Relaxed structures: HfZrO4

In HfZrO4, every Zr atom was replaced by Si or Sn. Each began in the structure of HfZrO4, and the atoms and the lattice relaxed within its symmetry.

HfZrO4 (R-3m), unstable to distortion according to a learned potential, relaxed in LAK (VASP):
{"group": "R-3m", "cell": {"a": 3.608, "c": 17.671}, "sites": [["Hf", "3b", 0, 0, 0.5], ["O", "6c", 0, 0, 0.126], ["O", "6c", 0, 0, 0.376], ["Zr", "3a", 0, 0, 0]]}

HfSiO4 (R-3m), unstable to distortion according to a learned potential, relaxed in PBEsol (Quantum ESPRESSO):
{"group": "R-3m", "cell": {"a": 3.505, "c": 15.551}, "sites": [["Hf", "3b", 0, 0, 0.5], ["O", "6c", 0, 0, 0.1164], ["O", "6c", 0, 0, 0.3642], ["Si", "3a", 0, 0, 0]]}

HfSiO4 (R-3m), unstable to distortion according to a learned potential, relaxed in LAK (VASP):
{"group": "R-3m", "cell": {"a": 3.573, "c": 15.31}, "sites": [["Hf", "3b", 0, 0, 0.5], ["O", "6c", 0, 0, 0.1161], ["O", "6c", 0, 0, 0.3632], ["Si", "3a", 0, 0, 0]]}

HfSnO4 (R-3m), unstable to distortion according to a learned potential, relaxed in LAK (VASP):
{"group": "R-3m", "cell": {"a": 3.553, "c": 18.095}, "sites": [["Hf", "3b", 0, 0, 0.5], ["O", "6c", 0, 0, 0.1248], ["O", "6c", 0, 0, 0.3758], ["Sn", "3a", 0, 0, 0]]}
